Relaxed structures: Mn3Ge

Films of Mn3Ge with (110) faces were cut to different thicknesses. Each has the bulk's composition, and bare surfaces. The in-plane lattice was held at the bulk's, and all atoms relaxed.

Mn3Ge (Fm-3m), spin-polarized, relaxed in PBEsol (GPAW) (doubtful):
{"group": "Fm-3m", "cell": {"a": 5.685}, "sites": [["Ge", "4a", 0, 0, 0], ["Mn", "4b", 0, 0, 0.5], ["Mn", "8c", 0.25, 0.25, 0.25]]}

The (110) surface of Mn3Ge (Fm-3m), 8.0 Å film, spin-polarized, relaxed in PBEsol (GPAW):
16
Lattice="4.0196 0 0 0 5.6846 0 0 0 19.0295" pbc="T T F"
Ge 2.01 2.842 6.303
Mn 2.01 0 6.546
Mn 0 1.395 6.579
Mn 0 4.29 6.579
Mn 2.01 1.418 8.438
Mn 2.01 4.267 8.438
Ge 0 0 8.584
Mn 0 2.842 8.567
Ge 2.01 2.842 10.445
Mn 2.01 0 10.463
Mn 0 1.425 10.592
Mn 0 4.26 10.592
Mn 2.01 1.448 12.451
Mn 0 2.842 12.483
Mn 2.01 4.237 12.451
Ge 0 0 12.726
